PdSnSe (P213)

PdSnSe was modelled from PtSnSe (P213) by replacing Pt by Pd.

VASP relaxed the cell in PBE, with PBE PAW potentials (Se, Pd, Sn_d), a 450 eV cutoff, Gaussian smearing of 0.1 eV. A copy was also relaxed with the machine-learned potential MACE-MPA-0.

Computing times, on virtual CPUs of a shared server
Method | k-points | One run
PBE (VASP) | 5×5×5 | 2.6 min on 2 CPUs
mBJ (VASP) | 5×5×5 | 17 min on 2 CPUs
MACE-MPA-0 | n/a | under 1 s on 1 CPU
One run is the wall time to compute the 12-atom cell from scratch, at fixed geometry with those k-points, plus any analysis of its bands, orbitals and charges, which differs between methods.

Cubic, P213 (No. 198), with a = 6.379 Å
Se 4a (0.126, 0.874, 0.374)
Sn 4a (0.379, 0.379, 0.379)
Pd 4a (0.006, 0.006, 0.006)

Property | PBE | MACE-MPA-0
Formation energy (eV/atom) | −0.473 | −0.485
Volume per atom (Å³) | 21.63 | 21.87
Bulk modulus (GPa) | n/a | 70

It has no band gap in PBE.

At 0 K, MACE-MPA-0 finds no imaginary vibration at the zone centre.